Relaxed structures: HfZrTi2Mo2N6

Biaxial strain was applied to HfZrTi2Mo2N6 in the (001) plane. Positive strain is tensile. Indices refer to the conventional cell of the ordered crystal (Pm). The atoms and the rest of the lattice relaxed, so that the only stress is the imposed one.

HfZrTi2Mo2N6 (Pm), -2% biaxial strain in the (001) plane, relaxed in r2SCAN (VASP):
{"group": "Pm", "cell": {"a": 5.309, "b": 3.007, "c": 7.779, "beta": 91.03}, "sites": [["Hf", "1a", 0.003, 0, 0.0196], ["Mo", "1a", 0.6501, 0, 0.6856], ["Mo", "1b", 0.8148, 0.5, 0.3247], ["N", "1a", 0.3158, 0, 0.846], ["N", "1a", 0.6539, 0, 0.1488], ["N", "1a", 0.9817, 0, 0.4931], ["N", "1b", 0.1873, 0.5, 0.1783], ["N", "1b", 0.5, 0.5, 0.5002], ["N", "1b", 0.8388, 0.5, 0.8443], ["Ti", "1a", 0.3857, 0, 0.3252], ["Ti", "1b", 0.5086, 0.5, 0.9762], ["Zr", "1b", 0.1604, 0.5, 0.658]]}

HfZrTi2Mo2N6 (Pm), -2% biaxial strain in the (001) plane, relaxed in PBE (VASP):
{"group": "Pm", "cell": {"a": 5.309, "b": 3.014, "c": 7.801, "beta": 90.8}, "sites": [["Hf", "1a", 0.0017, 0, 0.0186], ["Mo", "1a", 0.651, 0, 0.6821], ["Mo", "1b", 0.8182, 0.5, 0.3252], ["N", "1a", 0.32, 0, 0.846], ["N", "1a", 0.6527, 0, 0.152], ["N", "1a", 0.9826, 0, 0.4921], ["N", "1b", 0.1867, 0.5, 0.1792], ["N", "1b", 0.5027, 0.5, 0.4985], ["N", "1b", 0.8352, 0.5, 0.8423], ["Ti", "1a", 0.3792, 0, 0.3249], ["Ti", "1b", 0.5069, 0.5, 0.9795], ["Zr", "1b", 0.1632, 0.5, 0.6596]]}

HfZrTi2Mo2N6 (Pm), -1% biaxial strain in the (001) plane, relaxed in r2SCAN (VASP):
{"group": "Pm", "cell": {"a": 5.363, "b": 3.037, "c": 7.711, "beta": 91.13}, "sites": [["Hf", "1a", 0.0029, 0, 0.0204], ["Mo", "1a", 0.6501, 0, 0.6871], ["Mo", "1b", 0.8147, 0.5, 0.3254], ["N", "1a", 0.3143, 0, 0.8448], ["N", "1a", 0.6545, 0, 0.1485], ["N", "1a", 0.9801, 0, 0.4942], ["N", "1b", 0.1877, 0.5, 0.1786], ["N", "1b", 0.4983, 0.5, 0.5008], ["N", "1b", 0.8404, 0.5, 0.844], ["Ti", "1a", 0.3889, 0, 0.3249], ["Ti", "1b", 0.5096, 0.5, 0.9743], ["Zr", "1b", 0.1585, 0.5, 0.6568]]}

HfZrTi2Mo2N6 (Pm), -1% biaxial strain in the (001) plane, relaxed in PBE (VASP):
{"group": "Pm", "cell": {"a": 5.363, "b": 3.045, "c": 7.732, "beta": 90.97}, "sites": [["Hf", "1a", 0.0016, 0, 0.019], ["Mo", "1a", 0.6504, 0, 0.6831], ["Mo", "1b", 0.818, 0.5, 0.326], ["N", "1a", 0.3186, 0, 0.8452], ["N", "1a", 0.6537, 0, 0.1516], ["N", "1a", 0.9808, 0, 0.4934], ["N", "1b", 0.1867, 0.5, 0.1796], ["N", "1b", 0.501, 0.5, 0.4988], ["N", "1b", 0.8362, 0.5, 0.8419], ["Ti", "1a", 0.3832, 0, 0.3247], ["Ti", "1b", 0.5078, 0.5, 0.9782], ["Zr", "1b", 0.1621, 0.5, 0.6585]]}

HfZrTi2Mo2N6 (Pm), +1% biaxial strain in the (001) plane, relaxed in r2SCAN (VASP):
{"group": "Pm", "cell": {"a": 5.472, "b": 3.099, "c": 7.581, "beta": 91.22}, "sites": [["Hf", "1a", 0.002, 0, 0.0225], ["Mo", "1a", 0.6506, 0, 0.6893], ["Mo", "1b", 0.8156, 0.5, 0.3263], ["N", "1a", 0.3122, 0, 0.8424], ["N", "1a", 0.6549, 0, 0.1489], ["N", "1a", 0.9777, 0, 0.4961], ["N", "1b", 0.1886, 0.5, 0.1792], ["N", "1b", 0.496, 0.5, 0.5008], ["N", "1b", 0.8424, 0.5, 0.8435], ["Ti", "1a", 0.3935, 0, 0.3245], ["Ti", "1b", 0.5111, 0.5, 0.9716], ["Zr", "1b", 0.1555, 0.5, 0.6548]]}

HfZrTi2Mo2N6 (Pm), +1% biaxial strain in the (001) plane, relaxed in PBE (VASP):
{"group": "Pm", "cell": {"a": 5.471, "b": 3.107, "c": 7.601, "beta": 91.2}, "sites": [["Hf", "1a", 0.0012, 0, 0.0203], ["Mo", "1a", 0.6504, 0, 0.6846], ["Mo", "1b", 0.8178, 0.5, 0.3276], ["N", "1a", 0.3168, 0, 0.8433], ["N", "1a", 0.6554, 0, 0.1515], ["N", "1a", 0.9778, 0, 0.4955], ["N", "1b", 0.1864, 0.5, 0.1802], ["N", "1b", 0.498, 0.5, 0.4991], ["N", "1b", 0.8377, 0.5, 0.8412], ["Ti", "1a", 0.3892, 0, 0.3242], ["Ti", "1b", 0.5095, 0.5, 0.9759], ["Zr", "1b", 0.1599, 0.5, 0.6566]]}

HfZrTi2Mo2N6 (Pm), +2% biaxial strain in the (001) plane, relaxed in r2SCAN (VASP):
{"group": "Pm", "cell": {"a": 5.526, "b": 3.129, "c": 7.516, "beta": 91.21}, "sites": [["Hf", "1a", 0.0015, 0, 0.0236], ["Mo", "1a", 0.651, 0, 0.6902], ["Mo", "1b", 0.8163, 0.5, 0.3267], ["N", "1a", 0.3116, 0, 0.8412], ["N", "1a", 0.6549, 0, 0.1494], ["N", "1a", 0.9769, 0, 0.4969], ["N", "1b", 0.1889, 0.5, 0.1795], ["N", "1b", 0.4951, 0.5, 0.5004], ["N", "1b", 0.8431, 0.5, 0.8434], ["Ti", "1a", 0.395, 0, 0.3244], ["Ti", "1b", 0.5116, 0.5, 0.9705], ["Zr", "1b", 0.1541, 0.5, 0.6538]]}

HfZrTi2Mo2N6 (Pm), +2% biaxial strain in the (001) plane, relaxed in PBE (VASP):
{"group": "Pm", "cell": {"a": 5.525, "b": 3.137, "c": 7.537, "beta": 91.28}, "sites": [["Hf", "1a", 0.001, 0, 0.0211], ["Mo", "1a", 0.6507, 0, 0.6852], ["Mo", "1b", 0.8177, 0.5, 0.3282], ["N", "1a", 0.3161, 0, 0.8423], ["N", "1a", 0.656, 0, 0.1516], ["N", "1a", 0.9765, 0, 0.4965], ["N", "1b", 0.1861, 0.5, 0.1806], ["N", "1b", 0.4968, 0.5, 0.499], ["N", "1b", 0.8383, 0.5, 0.8409], ["Ti", "1a", 0.3916, 0, 0.3241], ["Ti", "1b", 0.5104, 0.5, 0.9749], ["Zr", "1b", 0.1587, 0.5, 0.6556]]}

HfZrTi2Mo2N6 (Pm), +2% biaxial strain in the (001) plane, other dimensions held, relaxed in r2SCAN (VASP):
{"group": "Pm", "cell": {"a": 5.526, "b": 3.129, "c": 7.646, "beta": 91.23}, "sites": [["Hf", "1a", 0.0036, 0, 0.0228], ["Mo", "1a", 0.6513, 0, 0.6915], ["Mo", "1b", 0.813, 0.5, 0.3275], ["N", "1a", 0.3117, 0, 0.841], ["N", "1a", 0.6581, 0, 0.1484], ["N", "1a", 0.9742, 0, 0.4984], ["N", "1b", 0.187, 0.5, 0.1782], ["N", "1b", 0.4934, 0.5, 0.5017], ["N", "1b", 0.8437, 0.5, 0.8439], ["Ti", "1a", 0.3983, 0, 0.3241], ["Ti", "1b", 0.5128, 0.5, 0.9687], ["Zr", "1b", 0.1528, 0.5, 0.6538]]}

HfZrTi2Mo2N6 (Pm), +2% biaxial strain in the (001) plane, other dimensions held, relaxed in PBE (VASP):
{"group": "Pm", "cell": {"a": 5.525, "b": 3.137, "c": 7.666, "beta": 91.11}, "sites": [["Hf", "1a", 0.0022, 0, 0.021], ["Mo", "1a", 0.6515, 0, 0.6862], ["Mo", "1b", 0.8162, 0.5, 0.3286], ["N", "1a", 0.3162, 0, 0.8421], ["N", "1a", 0.6579, 0, 0.1513], ["N", "1a", 0.9746, 0, 0.4974], ["N", "1b", 0.1854, 0.5, 0.1796], ["N", "1b", 0.4959, 0.5, 0.4997], ["N", "1b", 0.8386, 0.5, 0.8417], ["Ti", "1a", 0.3934, 0, 0.3235], ["Ti", "1b", 0.5107, 0.5, 0.973], ["Zr", "1b", 0.1574, 0.5, 0.6559]]}
